Crystal record: RbTlMnO4 (P1)

The starting structure is that of RbLiCrO4 (P63), with Cr replaced by Mn, and Li replaced by Tl.

Method
VASP relaxed the atoms and the lattice in PBE+U, with PBE PAW potentials (O, Mn_pv, Rb_sv, Tl_d), a 520 eV cutoff, Gaussian smearing of 0.05 eV, U = 3.9 eV on Mn d and 4×4×3 k-points along the computed cell's own vectors. r2SCAN was run once at that geometry, with no U, from the same starting spins. The spins are collinear and spin–orbit coupling is left out, so no moment has an orbital part. An atom's moment is the part within a sphere round it, so the atoms' moments needn't add up to the cell's. In a test, such moments on V to Ni lay typically 0.2 to 0.4 μB from measured ordered moments. In a test, a search of spin orders like the one below ended with antiparallel spins for three in four known antiferromagnets, and with parallel ones for seven in eight ferromagnets.

Computing times, on virtual CPUs of a shared Intel Xeon server
Method | k-points | Work | Runs | Total CPU time
PBE+U (VASP) | 4×4×3 | 1 cell of 14 atoms, relaxed | 37 | 14 h
r2SCAN (VASP) | 4×4×3 | 1 cell of 14 atoms, fixed geometry | 1 | 74 min
A total includes any relaxation, mostly from another method's geometry, and further runs for band edges, spin states, other properties or references, whose cells and meshes can differ.

The atoms moved far, or the cell changed much in shape, as it relaxed. So its bonds may not be those of the starting structure. The PBE+U formation energy is against the pure elements, each relaxed by the same method but with no U on Mn. It includes the fitted corrections of Wang et al. (2021) that the Materials Project uses: −0.687 eV for each O and −1.668 eV for each Mn. In a test on known compounds, such values lay typically 0.05 eV per atom from measured enthalpies, and over 0.18 in one case of ten. It doesn't show whether the crystal is stable against other compounds.

Results
Property | Method and value
Net spin moment of the 14-atom cell | PBE+U gives 2.00 μB, r2SCAN gives 1.99 μB
Formation energy | PBE+U gives −1.465 eV/atom
Volume | PBE+U gives 21.39 Å³ per atom

In PBE+U the state given has parallel spins, and a gap at the computed k-points. Its spins started with sizes of 5 μB on Mn. The crystal was first relaxed from a start with parallel spins, and two other patterns of signs were then tried at that geometry. The first state was taken further. The nearest other had antiparallel spins that cancel, and lay 6 meV per atom of Mn above it. So small a difference leaves the true order open. While the symmetry was kept, the lowest of these states had partly filled d levels and no gap. So it was relaxed again with no symmetry, which lets the d orbitals fill otherwise. That lowered it by 20 meV per atom, and gave the structure and values here. The orders weren't compared again. Any distortions of under 0.02 Å were then averaged out. The crystal started in the space group P63 and ended in P1. That change may belong to this one state at 0 K, and need not be seen in a sample.

Structure
The crystal is triclinic, P1 (No. 1), with a = 6.039 Å, b = 6.069 Å, c = 9.286 Å, α = 91.0°, β = 90.7°, γ = 118.3°. These and the sites are of the conventional cell, and the computed one has 14 atoms.

Element | Site | Position | Spin moment in PBE+U (μB) | Spin moment in r2SCAN (μB)
O | 1a | 0.1292, 0.7860, 0.2301 | −0.02 | 0.00
O | 1a | 0.1572, 0.3688, 0.2781 | −0.02 | 0.01
O | 1a | 0.3597, 0.1427, 0.7724 | −0.02 | 0.01
O | 1a | 0.7854, 0.1226, 0.7369 | −0.03 | 0.00
O | 1a | 0.4132, 0.7859, 0.4560 | −0.02 | 0.01
O | 1a | 0.7617, 0.5570, 0.6758 | −0.03 | 0.00
O | 1a | 0.5768, 0.7697, 0.1897 | −0.03 | 0.00
O | 1a | 0.7709, 0.4248, 0.9500 | −0.01 | 0.01
Mn | 1a | 0.6713, 0.3154, 0.7824 | 1.07 | 0.93
Mn | 1a | 0.3220, 0.6793, 0.2873 | 1.06 | 0.93
Rb | 1a | 0.0047, 0.9920, 0.4931 | 0.00 | 0.00
Rb | 1a | 0.9951, 0.0102, 0.9951 | 0.00 | 0.00
Tl | 1a | 0.3667, 0.6898, 0.7175 | −0.01 | −0.01
Tl | 1a | 0.6895, 0.3754, 0.2143 | −0.01 | −0.01